Relaxed structures: RbGeH2

In RbGeH2, every Ge atom was replaced by Si, Sn or Pb. Each began in the structure of RbGeH2, and the atoms and the lattice relaxed within its symmetry.

RbGeH2 (C2), relaxed in PBEsol (our DFT code):
{"group": "C2", "cell": {"a": 11.77, "b": 5.287, "c": 8.07, "beta": 130.92}, "sites": [["Ge", "4c", 0.0008, 0.4806, 0.1589], ["H", "4c", 0.0127, 0.7789, 0.8128], ["H", "4c", 0.1819, 0.4942, 0.3413], ["Rb", "4c", 0.2408, 0.9996, 0.2438]]}

RbGeH2 (C2), relaxed in LDA (VASP):
{"group": "C2", "cell": {"a": 11.563, "b": 5.113, "c": 7.946, "beta": 131.61}, "sites": [["Ge", "4c", 0.0026, 0.4767, 0.1625], ["H", "4c", 0.0102, 0.787, 0.8077], ["H", "4c", 0.1897, 0.4913, 0.3499], ["Rb", "4c", 0.244, 0.9983, 0.245]]}

RbGeH2 (C2), relaxed in BEEF-vdW (VASP):
{"group": "C2", "cell": {"a": 11.999, "b": 5.601, "c": 8.276, "beta": 129.57}, "sites": [["Ge", "4c", 0.0013, 0.4837, 0.843], ["H", "4c", 0.0185, 0.7668, 0.8208], ["H", "4c", 0.174, 0.5015, 0.3301], ["Rb", "4c", 0.2384, 0.0013, 0.2463]]}

RbGeH2 (C2), relaxed in r2SCAN+SOC (our DFT code):
{"group": "C2", "cell": {"a": 11.805, "b": 5.443, "c": 8.118, "beta": 130.62}, "sites": [["Ge", "4c", 0.0031, 0.4826, 0.1599], ["H", "4c", 0.0148, 0.7681, 0.8141], ["H", "4c", 0.1811, 0.5002, 0.3367], ["Rb", "4c", 0.2392, 0.0024, 0.2433]]}

RbGeH2 (C2), relaxed in HSE06 (our DFT code):
{"group": "C2", "cell": {"a": 11.915, "b": 5.481, "c": 8.152, "beta": 130.06}, "sites": [["Ge", "4c", 0.0001, 0.485, 0.1569], ["H", "4c", 0.0153, 0.7705, 0.8173], ["H", "4c", 0.1758, 0.4969, 0.3347], ["Rb", "4c", 0.2377, 0.0009, 0.242]]}

RbGeH2 (C2), relaxed in N12-SX (VASP):
{"group": "C2", "cell": {"a": 11.818, "b": 5.417, "c": 8.1, "beta": 130.48}, "sites": [["Ge", "4c", 0.0016, 0.4847, 0.1581], ["H", "4c", 0.0143, 0.7712, 0.8164], ["H", "4c", 0.1785, 0.4972, 0.3362], ["Rb", "4c", 0.2389, 0.0002, 0.2414]]}

RbSiH2 (C2), relaxed in PBEsol (our DFT code):
{"group": "C2", "cell": {"a": 11.655, "b": 5.326, "c": 7.926, "beta": 131.26}, "sites": [["H", "4c", 0.0077, 0.7685, 0.8004], ["H", "4c", 0.1841, 0.4941, 0.3403], ["Rb", "4c", 0.2418, 0.0011, 0.2404], ["Si", "4c", 0.0074, 0.4895, 0.1581]]}

RbSiH2 (C2), relaxed in LDA (VASP):
{"group": "C2", "cell": {"a": 11.453, "b": 5.15, "c": 7.803, "beta": 131.92}, "sites": [["H", "4c", 0.0049, 0.7759, 0.7959], ["H", "4c", 0.1907, 0.4905, 0.3482], ["Rb", "4c", 0.2447, 0, 0.242], ["Si", "4c", 0.0092, 0.4868, 0.1615]]}

RbSiH2 (C2), relaxed in BEEF-vdW (VASP):
{"group": "C2", "cell": {"a": 11.827, "b": 5.616, "c": 8.064, "beta": 130.05}, "sites": [["H", "4c", 0.0129, 0.7547, 0.8061], ["H", "4c", 0.1765, 0.5009, 0.3289], ["Rb", "4c", 0.2404, 0.0043, 0.2402], ["Si", "4c", 0.0067, 0.4934, 0.1558]]}

RbSiH2 (C2), relaxed in r2SCAN+SOC (our DFT code):
{"group": "C2", "cell": {"a": 11.725, "b": 5.476, "c": 7.986, "beta": 130.93}, "sites": [["H", "4c", 0.0097, 0.7591, 0.8016], ["H", "4c", 0.1818, 0.4984, 0.3355], ["Rb", "4c", 0.2404, 0.0036, 0.2402], ["Si", "4c", 0.0087, 0.4922, 0.1579]]}

RbSiH2 (C2), relaxed in HSE06 (our DFT code):
{"group": "C2", "cell": {"a": 11.776, "b": 5.511, "c": 7.998, "beta": 130.37}, "sites": [["H", "4c", 0.0121, 0.7595, 0.8064], ["H", "4c", 0.1772, 0.4981, 0.333], ["Rb", "4c", 0.2387, 0.0025, 0.2382], ["Si", "4c", 0.0061, 0.4932, 0.1555]]}

RbSiH2 (C2), relaxed in N12-SX (VASP):
{"group": "C2", "cell": {"a": 11.676, "b": 5.449, "c": 7.946, "beta": 130.75}, "sites": [["H", "4c", 0.0106, 0.7603, 0.8037], ["H", "4c", 0.1802, 0.4969, 0.3356], ["Rb", "4c", 0.2398, 0.0026, 0.2371], ["Si", "4c", 0.008, 0.4935, 0.1569]]}

RbSnH2 (C2), relaxed in PBEsol (our DFT code):
{"group": "C2", "cell": {"a": 12.682, "b": 5.321, "c": 8.669, "beta": 130.54}, "sites": [["H", "4c", 0.0097, 0.817, 0.8245], ["H", "4c", 0.1748, 0.4719, 0.3529], ["Rb", "4c", 0.2362, 0.9862, 0.2494], ["Sn", "4c", 0.0124, 0.4783, 0.8418]]}

RbSnH2 (C2), relaxed in LDA (VASP):
{"group": "C2", "cell": {"a": 12.518, "b": 5.081, "c": 8.563, "beta": 131.25}, "sites": [["H", "4c", 0.0064, 0.8315, 0.8222], ["H", "4c", 0.1803, 0.4653, 0.3596], ["Rb", "4c", 0.241, 0.9821, 0.2525], ["Sn", "4c", 0.0121, 0.4743, 0.8403]]}

RbSnH2 (C2), relaxed in BEEF-vdW (VASP):
{"group": "C2", "cell": {"a": 12.889, "b": 5.707, "c": 8.889, "beta": 129.47}, "sites": [["H", "4c", 0.0155, 0.8003, 0.8314], ["H", "4c", 0.1701, 0.4823, 0.3448], ["Rb", "4c", 0.2318, 0.9893, 0.2524], ["Sn", "4c", 0.0138, 0.4814, 0.8419]]}

RbSnH2 (C2), relaxed in r2SCAN+SOC (our DFT code):
{"group": "C2", "cell": {"a": 12.736, "b": 5.538, "c": 8.744, "beta": 130.51}, "sites": [["H", "4c", 0.0117, 0.8031, 0.8258], ["H", "4c", 0.1765, 0.4805, 0.3504], ["Rb", "4c", 0.2339, 0.9895, 0.2481], ["Sn", "4c", 0.0092, 0.4802, 0.8395]]}

RbSnH2 (C2), relaxed in HSE06 (our DFT code):
{"group": "C2", "cell": {"a": 12.837, "b": 5.577, "c": 8.72, "beta": 129.58}, "sites": [["H", "4c", 0.0112, 0.8049, 0.826], ["H", "4c", 0.1686, 0.4748, 0.3486], ["Rb", "4c", 0.2312, 0.9897, 0.2453], ["Sn", "4c", 0.0126, 0.484, 0.8426]]}

RbSnH2 (C2), relaxed in N12-SX (VASP):
{"group": "C2", "cell": {"a": 12.74, "b": 5.504, "c": 8.686, "beta": 129.88}, "sites": [["H", "4c", 0.0125, 0.8066, 0.8282], ["H", "4c", 0.1706, 0.4768, 0.349], ["Rb", "4c", 0.2317, 0.9876, 0.2458], ["Sn", "4c", 0.0125, 0.4823, 0.842]]}

RbPbH2 (C2), unstable to distortion according to a learned potential, relaxed in PBEsol (our DFT code):
{"group": "C2", "cell": {"a": 12.655, "b": 5.321, "c": 8.897, "beta": 129.67}, "sites": [["H", "4c", 0.0259, 0.8262, 0.8446], ["H", "4c", 0.1672, 0.4755, 0.3491], ["Pb", "4c", 0.0268, 0.4699, 0.8512], ["Rb", "4c", 0.2307, 0.9818, 0.261]]}

RbPbH2 (C2), unstable to distortion according to a learned potential, relaxed in LDA (VASP):
{"group": "C2", "cell": {"a": 12.424, "b": 5.075, "c": 8.819, "beta": 130.32}, "sites": [["H", "4c", 0.0251, 0.8452, 0.845], ["H", "4c", 0.1711, 0.4667, 0.3541], ["Pb", "4c", 0.0307, 0.4646, 0.8549], ["Rb", "4c", 0.2368, 0.9768, 0.2663]]}

RbPbH2 (C2), unstable to distortion according to a learned potential, relaxed in BEEF-vdW (VASP):
{"group": "C2", "cell": {"a": 12.895, "b": 5.712, "c": 9.14, "beta": 128.75}, "sites": [["H", "4c", 0.0314, 0.8108, 0.8502], ["H", "4c", 0.1664, 0.4862, 0.3445], ["Pb", "4c", 0.0261, 0.4732, 0.8481], ["Rb", "4c", 0.2256, 0.9831, 0.2643]]}

RbPbH2 (C2), unstable to distortion according to a learned potential, relaxed in r2SCAN+SOC (our DFT code):
{"group": "C2", "cell": {"a": 12.654, "b": 5.538, "c": 8.883, "beta": 129.61}, "sites": [["H", "4c", 0.0267, 0.8089, 0.8417], ["H", "4c", 0.1737, 0.4872, 0.3487], ["Pb", "4c", 0.0193, 0.4707, 0.8437], ["Rb", "4c", 0.2287, 0.9866, 0.2563]]}

RbPbH2 (C2), unstable to distortion according to a learned potential, relaxed in HSE06 (our DFT code):
{"group": "C2", "cell": {"a": 12.835, "b": 5.578, "c": 8.925, "beta": 128.69}, "sites": [["H", "4c", 0.0259, 0.8125, 0.845], ["H", "4c", 0.1634, 0.4812, 0.3459], ["Pb", "4c", 0.0245, 0.4752, 0.8487], ["Rb", "4c", 0.2248, 0.9844, 0.2565]]}

RbPbH2 (C2), unstable to distortion according to a learned potential, relaxed in N12-SX (VASP):
{"group": "C2", "cell": {"a": 12.755, "b": 5.51, "c": 8.898, "beta": 129.02}, "sites": [["H", "4c", 0.0276, 0.8146, 0.8469], ["H", "4c", 0.1642, 0.4817, 0.3466], ["Pb", "4c", 0.0254, 0.4737, 0.8487], ["Rb", "4c", 0.225, 0.9833, 0.2563]]}

RbSnH2 (C2), held on the lattice of RbGeH2, relaxed in r2SCAN (our DFT code):
{"group": "C2", "cell": {"a": 11.808, "b": 5.443, "c": 8.119, "beta": 130.62}, "sites": [["H", "4c", 0.0154, 0.7942, 0.8023], ["H", "4c", 0.2026, 0.4962, 0.365], ["Rb", "4c", 0.2314, 0.9923, 0.2367], ["Sn", "4c", 0.0037, 0.4707, 0.1817]]}

RbSnH2 (C2), held on the lattice of RbGeH2, relaxed in PBEsol (our DFT code):
{"group": "C2", "cell": {"a": 11.77, "b": 5.287, "c": 8.07, "beta": 130.91}, "sites": [["H", "4c", 0.0111, 0.8049, 0.7994], ["H", "4c", 0.2049, 0.4902, 0.369], ["Rb", "4c", 0.234, 0.9896, 0.2372], ["Sn", "4c", 0.0035, 0.4686, 0.1821]]}

RbSnH2 (C2), held on the lattice of RbGeH2, relaxed in LDA (VASP):
{"group": "C2", "cell": {"a": 11.553, "b": 5.119, "c": 7.945, "beta": 131.62}, "sites": [["H", "4c", 0.0072, 0.8138, 0.7913], ["H", "4c", 0.2148, 0.4873, 0.3782], ["Rb", "4c", 0.2361, 0.9879, 0.2353], ["Sn", "4c", 0.0067, 0.4643, 0.1869]]}

RbSnH2 (C2), held on the lattice of RbGeH2, relaxed in BEEF-vdW (VASP):
{"group": "C2", "cell": {"a": 11.992, "b": 5.603, "c": 8.275, "beta": 129.56}, "sites": [["H", "4c", 0.0224, 0.792, 0.8151], ["H", "4c", 0.1928, 0.4987, 0.3562], ["Rb", "4c", 0.2294, 0.9913, 0.2432], ["Sn", "4c", 0.0033, 0.4713, 0.8237]]}

RbSnH2 (C2), held on the lattice of RbGeH2, relaxed in r2SCAN+SOC (our DFT code):
{"group": "C2", "cell": {"a": 11.806, "b": 5.443, "c": 8.118, "beta": 130.62}, "sites": [["H", "4c", 0.0153, 0.794, 0.8021], ["H", "4c", 0.2026, 0.4962, 0.365], ["Rb", "4c", 0.2314, 0.9923, 0.2366], ["Sn", "4c", 0.0038, 0.4708, 0.1817]]}

RbSnH2 (C2), held on the lattice of RbGeH2, relaxed in HSE06 (our DFT code):
{"group": "C2", "cell": {"a": 11.915, "b": 5.479, "c": 8.152, "beta": 130.02}, "sites": [["H", "4c", 0.016, 0.7956, 0.8078], ["H", "4c", 0.1964, 0.4932, 0.3617], ["Rb", "4c", 0.2307, 0.9914, 0.2382], ["Sn", "4c", 0.0007, 0.4731, 0.1782]]}

RbSnH2 (C2), held on the lattice of RbGeH2, relaxed in N12-SX (VASP):
{"group": "C2", "cell": {"a": 11.817, "b": 5.418, "c": 8.102, "beta": 130.45}, "sites": [["H", "4c", 0.0146, 0.797, 0.8045], ["H", "4c", 0.2002, 0.4935, 0.3637], ["Rb", "4c", 0.2308, 0.9905, 0.2359], ["Sn", "4c", 0.0024, 0.4724, 0.1805]]}
